Relaxed structures: SnSi2Ge3

In SnSi2Ge3, a fraction x of the Sn atoms was replaced by Pb. Every composition used one cell of 12 atoms with 2 of these sites, and the atoms and the lattice relaxed.

SnSi2Ge3 (Pmn21), relaxed in r2SCAN (VASP):
{"group": "Pmn2_1", "cell": {"a": 4.059, "b": 12.147, "c": 5.745}, "sites": [["Ge", "2a", 0, 0.0762, 0.7411], ["Ge", "2a", 0, 0.4281, 0.7302], ["Ge", "2a", 0, 0.9146, 0.9977], ["Si", "2a", 0, 0.5818, 0.9956], ["Si", "2a", 0, 0.7458, 0.779], ["Sn", "2a", 0, 0.2535, 0.0063]]}

PbSi2Ge3 (Pmn21), relaxed in PBE (VASP):
{"group": "Pmn2_1", "cell": {"a": 4.136, "b": 12.416, "c": 5.89}, "sites": [["Ge", "2a", 0, 0.0727, 0.7374], ["Ge", "2a", 0, 0.4322, 0.7247], ["Ge", "2a", 0, 0.9139, 0.997], ["Pb", "2a", 0, 0.2541, 0.0056], ["Si", "2a", 0, 0.5812, 0.9949], ["Si", "2a", 0, 0.7447, 0.7903]]}
